Relaxed structures: NaLiBa2As2

Biaxial strain was applied to NaLiBa2As2 in the (10-10) plane. Positive strain is tensile. The atoms and the rest of the lattice relaxed, so that the only stress is the imposed one.

NaLiBa2As2 (P-62m), -3% biaxial strain in the (10-10) plane, relaxed in PBE (GPAW):
{"group": "Amm2", "cell": {"a": 9.198, "b": 14.377, "c": 7.796}, "sites": [["As", "4c", 0.2292, 0, 0.0056], ["As", "4d", 0, 0.1596, 0.5115], ["As", "4e", 0.5, 0.1673, 0.4996], ["Ba", "4c", 0.2496, 0, 0.5813], ["Ba", "8f", 0.2411, 0.2062, 0.2087], ["Li", "2a", 0, 0, 0.2279], ["Li", "4d", 0, 0.1036, 0.8738], ["Na", "2b", 0.5, 0, 0.2358], ["Na", "4e", 0.5, 0.1217, 0.879]]}

NaLiBa2As2 (P-62m), -1.5% biaxial strain in the (10-10) plane, relaxed in PBE (GPAW):
{"group": "Amm2", "cell": {"a": 9.34, "b": 14.137, "c": 7.917}, "sites": [["As", "4c", 0.2285, 0, 0.0027], ["As", "4d", 0, 0.1634, 0.506], ["As", "4e", 0.5, 0.1669, 0.4999], ["Ba", "4c", 0.2464, 0, 0.5829], ["Ba", "8f", 0.2425, 0.2071, 0.2087], ["Li", "2a", 0, 0, 0.2254], ["Li", "4d", 0, 0.1084, 0.88], ["Na", "2b", 0.5, 0, 0.2391], ["Na", "4e", 0.5, 0.1214, 0.8789]]}

NaLiBa2As2 (P-62m), +1.5% biaxial strain in the (10-10) plane, relaxed in PBE (GPAW):
{"group": "Amm2", "cell": {"a": 9.625, "b": 13.738, "c": 8.158}, "sites": [["As", "4c", 0.227, 0, 0.9973], ["As", "4d", 0, 0.1687, 0.4938], ["As", "4e", 0.5, 0.1667, 0.4999], ["Ba", "4c", 0.2415, 0, 0.5853], ["Ba", "8f", 0.2439, 0.2087, 0.2065], ["Li", "2a", 0, 0, 0.2276], ["Li", "4d", 0, 0.1147, 0.8953], ["Na", "2b", 0.5, 0, 0.2461], ["Na", "4e", 0.5, 0.1214, 0.8786]]}

NaLiBa2As2 (P-62m), +3% biaxial strain in the (10-10) plane, relaxed in PBE (GPAW):
{"group": "Amm2", "cell": {"a": 9.767, "b": 13.578, "c": 8.279}, "sites": [["As", "4c", 0.2262, 0, 0.9945], ["As", "4d", 0, 0.1698, 0.4872], ["As", "4e", 0.5, 0.1668, 0.5], ["Ba", "4c", 0.2401, 0, 0.5862], ["Ba", "8f", 0.2436, 0.2094, 0.2044], ["Li", "2a", 0, 0, 0.234], ["Li", "4d", 0, 0.1157, 0.9028], ["Na", "2b", 0.5, 0, 0.2499], ["Na", "4e", 0.5, 0.1218, 0.8785]]}

NaLiBa2As2 (P-62m), +3% biaxial strain in the (10-10) plane, other dimensions held, relaxed in PBE (GPAW):
{"group": "Amm2", "cell": {"a": 9.767, "b": 13.922, "c": 8.279}, "sites": [["As", "4c", 0.226, 0, 0.9972], ["As", "4d", 0, 0.1688, 0.4922], ["As", "4e", 0.5, 0.1667, 0.5001], ["Ba", "4c", 0.2404, 0, 0.586], ["Ba", "8f", 0.2429, 0.2084, 0.2052], ["Li", "2a", 0, 0, 0.2266], ["Li", "4d", 0, 0.1135, 0.8982], ["Na", "2b", 0.5, 0, 0.2494], ["Na", "4e", 0.5, 0.1225, 0.8778]]}
